Relaxed structures: In3GaP2As2

Shear strain was applied to In3GaP2As2 between [100] and [001]. The strain is the decrease of the right angle between them, in hundredths of a radian. Indices refer to the conventional cell of the ordered crystal (P-4m2). Only the atoms relaxed in the strained cells.

In3GaP2As2 (P-4m2), relaxed in rev-vdW-DF2 (VASP):
{"group": "P-4m2", "cell": {"a": 4.192, "c": 11.89}, "sites": [["As", "2g", 0, 0.5, 0.8847], ["Ga", "1a", 0, 0, 0], ["In", "1d", 0, 0, 0.5], ["In", "2f", 0.5, 0.5, 0.2503], ["P", "2g", 0, 0.5, 0.3751]]}

In3GaP2As2 (P-4m2), +1.5% shear strain between [100] and [001], relaxed in PBE (ABINIT):
{"group": "Pm", "cell": {"a": 4.217, "b": 4.217, "c": 11.95, "beta": 90.86}, "sites": [["As", "1a", 0.4986, 0, 0.8845], ["As", "1b", 0.9982, 0.5, 0.1154], ["Ga", "1a", 0.0012, 0, 0], ["In", "1a", 0.0017, 0, 0.5], ["In", "1b", 0.5018, 0.5, 0.2504], ["In", "1b", 0.5019, 0.5, 0.7497], ["P", "1a", 0.4982, 0, 0.3751], ["P", "1b", 0.9984, 0.5, 0.6248]]}

In3GaP2As2 (P-4m2), +1.5% shear strain between [100] and [001], relaxed in rev-vdW-DF2 (VASP):
{"group": "Pm", "cell": {"a": 4.192, "b": 4.191, "c": 11.894, "beta": 90.86}, "sites": [["As", "1a", 0.4982, 0, 0.8846], ["As", "1b", 0.998, 0.5, 0.1152], ["Ga", "1a", 0.0011, 0, 0], ["In", "1a", 0.0019, 0, 0.5001], ["In", "1b", 0.5018, 0.5, 0.2503], ["In", "1b", 0.5023, 0.5, 0.7498], ["P", "1a", 0.4982, 0, 0.3751], ["P", "1b", 0.9985, 0.5, 0.6249]]}

In3GaP2As2 (P-4m2), +3% shear strain between [100] and [001], relaxed in PBE (ABINIT):
{"group": "Pm", "cell": {"a": 4.218, "b": 4.217, "c": 11.951, "beta": 91.72}, "sites": [["As", "1a", 0.4966, 0, 0.8844], ["As", "1b", 0.9971, 0.5, 0.1153], ["Ga", "1a", 0.0018, 0, 0.0001], ["In", "1a", 0.0032, 0, 0.5001], ["In", "1b", 0.5038, 0.5, 0.7498], ["In", "1b", 0.5042, 0.5, 0.2504], ["P", "1a", 0.4964, 0, 0.3751], ["P", "1b", 0.9968, 0.5, 0.6248]]}

In3GaP2As2 (P-4m2), +3% shear strain between [100] and [001], relaxed in rev-vdW-DF2 (VASP):
{"group": "Pm", "cell": {"a": 4.192, "b": 4.191, "c": 11.895, "beta": 91.72}, "sites": [["As", "1a", 0.4957, 0, 0.8846], ["As", "1b", 0.9969, 0.5, 0.1152], ["Ga", "1a", 0.0013, 0, 0.0001], ["In", "1a", 0.0037, 0, 0.5001], ["In", "1b", 0.5044, 0.5, 0.7498], ["In", "1b", 0.5045, 0.5, 0.2504], ["P", "1a", 0.4964, 0, 0.375], ["P", "1b", 0.997, 0.5, 0.6248]]}

In3GaP2As2 (P-4m2), +4.5% shear strain between [100] and [001], relaxed in PBE (ABINIT):
{"group": "Pm", "cell": {"a": 4.218, "b": 4.217, "c": 11.953, "beta": 92.58}, "sites": [["As", "1a", 0.4942, 0, 0.8843], ["As", "1b", 0.9958, 0.5, 0.1153], ["Ga", "1a", 0.0018, 0, 0.0001], ["In", "1a", 0.005, 0, 0.5002], ["In", "1b", 0.5062, 0.5, 0.7498], ["In", "1b", 0.5064, 0.5, 0.2505], ["P", "1a", 0.4947, 0, 0.375], ["P", "1b", 0.9958, 0.5, 0.6247]]}

In3GaP2As2 (P-4m2), +4.5% shear strain between [100] and [001], relaxed in rev-vdW-DF2 (VASP):
{"group": "Pm", "cell": {"a": 4.192, "b": 4.191, "c": 11.897, "beta": 92.58}, "sites": [["As", "1a", 0.4933, 0, 0.8845], ["As", "1b", 0.9959, 0.5, 0.1152], ["Ga", "1a", 0.0014, 0, 0.0001], ["In", "1a", 0.0054, 0, 0.5002], ["In", "1b", 0.5066, 0.5, 0.7499], ["In", "1b", 0.5072, 0.5, 0.2504], ["P", "1a", 0.4946, 0, 0.375], ["P", "1b", 0.9956, 0.5, 0.6248]]}
